Computed properties of La4SbSe2S (Fmmm)

This crystal was derived from La4SbSe3 (Pmmm) by replacing 33.3% of the Se by S in an ordered pattern.

Method
VASP relaxed the cell in r2SCAN, with PBE PAW potentials (S, Se, Sb, La), a 450 eV cutoff, Gaussian smearing of 0.1 eV. A copy was also relaxed with PBEsol (VASP).

Computing times, on virtual CPUs of a shared Intel Xeon server
Method | k-points | One run
r2SCAN (VASP) | 5×5×5 | 5 min on 16 CPUs
PBEsol (VASP) | 5×5×5 | 2.9 min on 12 CPUs
One run is the wall time to compute the 16-atom cell from scratch, at fixed geometry with those k-points, plus any analysis of its bands, orbitals and charges, which differs between methods.

The formation energy's elemental references include the S8 molecule. The density of states is a broadened average over interpolated bands, and can be 20% or more from the value at the Fermi level itself. The k-mesh alone can make changes of about 3% in the density of states, so its trend here is hardly resolved.

Structure
data_La4SbSe2S
_symmetry_space_group_name_H-M 'Fmmm'
_symmetry_Int_Tables_number 69
_cell_length_a 8.745
_cell_length_b 12.37
_cell_length_c 17.427
_cell_angle_alpha 90
_cell_angle_beta 90
_cell_angle_gamma 90
loop_
_atom_site_label
_atom_site_fract_x
_atom_site_fract_y
_atom_site_fract_z
Se1 0.25 0.25 0.25
S1 0 0 0.3723
Se2 0 0 0.1251
Sb1 0.25 0.25 0
La1 0.2593 0 0
La2 0.25 0 0.25
La3 0 0.2558 0.1299

Properties
Property | Method and value
Formation energy (eV/atom) | r2SCAN gives −2.098, PBEsol gives −1.850
Volume per atom (Å³) | r2SCAN gives 29.46, PBEsol gives 28.23
Density of states within 0.4 eV of E_F (states/eV per atom) | r2SCAN gives 0.54, PBEsol gives 0.54

It has no band gap in r2SCAN, and the states at the Fermi level are mainly La d and La f. N12 in the program VASP disagrees on the density of states within 0.4 eV of E_F, giving 0.88 states/eV per atom.

Stability
At 0 K, the machine-learned potential PET-MAD-S 1.6 finds no imaginary vibration in a supercell of 64 atoms. Its r2SCAN energy of mixing from La4SbSe3 and La4SbS3 in the Pmmm structure is +8 meV/atom.